Computed properties of Sc5BiSb3Te (Cm)

Sc5BiSb3Te was derived from Sc5Bi4Te (I4/m) by replacing 75% of the Bi by Sb in an ordered pattern.

The geometry is from r2SCAN (VASP, 450 eV cutoff) under symmetry constraints. Values from PBEsol (GPAW) and the machine-learned potential MACE-MPA-0 follow a separate relaxation.

Computing times, on virtual CPUs of a shared Intel Xeon server
Method | k-points | One run
r2SCAN (VASP) | 7×7×7 | not given
r2SCAN (GPAW) | 7×7×7 | 80 min on 8 CPUs
PBEsol (GPAW) | 7×7×7 | 15 min on 8 CPUs
MACE-MPA-0 | n/a | under 1 s on 1 CPU
One run is the wall time to compute the 10-atom cell from scratch, at fixed geometry with those k-points, plus any analysis of its bands, orbitals and charges, which differs between methods.

The density of states is a broadened average over interpolated bands, and can be 20% or more from the value at the Fermi level itself.

Monoclinic, Cm (No. 8), with a = 13.225 Å, b = 5.914 Å, c = 9.351 Å, β = 135.0°
Sc 2a (0.9952, 0, 0.994), 2a (0.3991, 0, 0.201), 2a (0.6060, 0, 0.800), 2a (0.1932, 0, 0.596), 2a (0.8067, 0, 0.408)
Te 2a (0.5008, 0, 0.999)
Sb 2a (0.6998, 0, 0.597), 2a (0.1013, 0, 0.804), 2a (0.8996, 0, 0.199)
Bi 2a (0.2984, 0, 0.400)

Property | Method and value
Formation energy (eV/atom) | r2SCAN gives −1.133, PBEsol gives −1.004, MACE-MPA-0 gives −0.947
Volume per atom (Å³) | r2SCAN gives 25.87, PBEsol gives 24.71, MACE-MPA-0 gives 25.97
Bulk modulus (GPa) | MACE-MPA-0 gives 63
Density of states within 0.4 eV of E_F (states/eV per atom) | r2SCAN gives 0.32, PBEsol gives 0.32

It has no band gap in r2SCAN, and the states at the Fermi level are mainly Sc d.

At 0 K, MACE-MPA-0 finds no imaginary vibration in a supercell of 80 atoms.